CuZnGaSe3 (Cc)

CuZnGaSe3 was modelled from CuZnGaSe3 (Cm) by rearranging the Cu and Ga atoms into a pattern of space group Cc.

VASP relaxed the cell in r2SCAN, with PBE PAW potentials (Cu, Zn, Ga_d, Se), a 500 eV cutoff, Gaussian smearing of 0.02 eV. That geometry also served for the hybrid HSE06 (VASP). A copy was also relaxed with PBEsol (VASP).

Computing times, on virtual CPUs of a shared AMD EPYC server
Method | k-points | One run
r2SCAN (VASP) | 5×5×4 | not given
r2SCAN (GPAW) | 5×5×4 | 10 min on 8 CPUs
PBEsol (VASP) | 5×5×4 | not given
mBJ (VASP) | 5×5×4 | not given
B3LYP (VASP) | 3×3×2 | not given
HSE06 (VASP) | 3×3×2 | not given
One run is the wall time to compute the 12-atom cell from scratch, at fixed geometry with those k-points, plus any analysis of its bands, orbitals and charges, which differs between methods.

The crystal is monoclinic (Cc). Its primitive cell in extended XYZ format, in Å:
12
Lattice="6.5965 1.9887 0.0315 4.2053 -1.9887 5.0823 2.3937 -3.9859 -5.0562" pbc="T T T"
Cu 6.575 -5.929 -0.005
Cu 10.171 -1.948 1.701
Ga 6.559 -2.067 0.032
Ga 3.556 -0.074 1.705
Zn 2.943 -1.972 -1.709
Zn 9.588 -3.965 -1.658
Se 5.402 -1.977 -2.138
Se 9.586 -0.024 3.002
Se 5.968 0.016 1.224
Se 5.939 -4.005 1.272
Se 8.944 -1.98 -0.378
Se 2.362 0.013 -0.399

Zn has 4 Se at 2.42 to 2.50 Å; Ga has 4 Se at 2.38 to 2.47 Å; Cu has 4 Se at 2.40 to 2.44 Å.

Property | r2SCAN | HSE06 | PBEsol
Band gap (eV) | 0.63 | 1.42 | 0.21
Formation energy (eV/atom) | −0.655 | n/a | −0.516
Volume per atom (Å³) | 22.17 | n/a | 21.85
Harmonic-mean electron mass (m_e) | 0.090 | n/a | n/a
Harmonic-mean hole mass (m_e) | 0.26 | n/a | n/a

In r2SCAN the gap is direct in this ordered cell; the valence edge is mainly Cu d and Se p.

At 0 K, the machine-learned potential PET-OMat-S finds no imaginary vibration at the zone centre.